Crystal record: Pd3Ni3Mn2N2 (P4mm)

Pd3Ni3Mn2N2 was built from Pd3Ni3Zn2N2 (P4mm; itself made from Ni3ZnN by substitution) by replacing Zn by Mn.

Method
PBE: plane-wave DFT (VASP), gave the structure
MACE-MPA-0: machine-learned potential, relaxed for itself
r2SCAN: meta-GGA DFT (VASP), at the PBE geometry

Computing times, on virtual CPUs of a shared server
Method | k-points | One run
PBE (VASP) | 8×8×4 | 3.3 min on 12 CPUs
r2SCAN (VASP) | 8×8×4 | 24 min on 8 CPUs
MACE-MPA-0 | n/a | under 1 s on 1 CPU
One run is the wall time to compute the 10-atom cell from scratch, at fixed geometry with those k-points, plus any analysis of its bands, orbitals and charges, which differs between methods.

The density of states is a broadened average over interpolated bands, and can be 20% or more from the value at the Fermi level itself. The formation energy's elemental references include antiferromagnetic fcc Mn. The spins were started parallel, and another order may lie lower.

Structure
The crystal is tetragonal (P4mm). Its primitive cell in extended XYZ format, in Å:
10
Lattice="4.0011 0 0 0 4.0011 0 0 0 7.9059" pbc="T T T"
N 2.001 2.001 1.862
N 2.001 2.001 6.033
Ni 2.001 2.001 7.868
Ni 2.001 0 6.027
Ni 0 2.001 6.027
Mn 0 0 7.762
Mn 0 0 4.116
Pd 2.001 0 1.874
Pd 0 2.001 1.874
Pd 2.001 2.001 3.992

Properties
Property | Method and value
Formation energy (eV/atom) | PBE gives 0.126, MACE-MPA-0 gives 0.063
Spin moment per atom (μB) | PBE gives 1.01, r2SCAN gives 1.03
Volume per atom (Å³) | PBE gives 12.66, MACE-MPA-0 gives 12.38
Bulk modulus (GPa) | MACE-MPA-0 gives 159
Density of states at E_F (states/eV per atom) | PBE gives 0.66, r2SCAN gives 0.59

It has no band gap in PBE, and the states at the Fermi level are mainly Ni d and Pd d.

Stability
At 0 K, MACE-MPA-0 finds it unstable, with imaginary vibration in a supercell of 40 atoms (down to 38i cm⁻¹). In PBE it is unstable against its elements.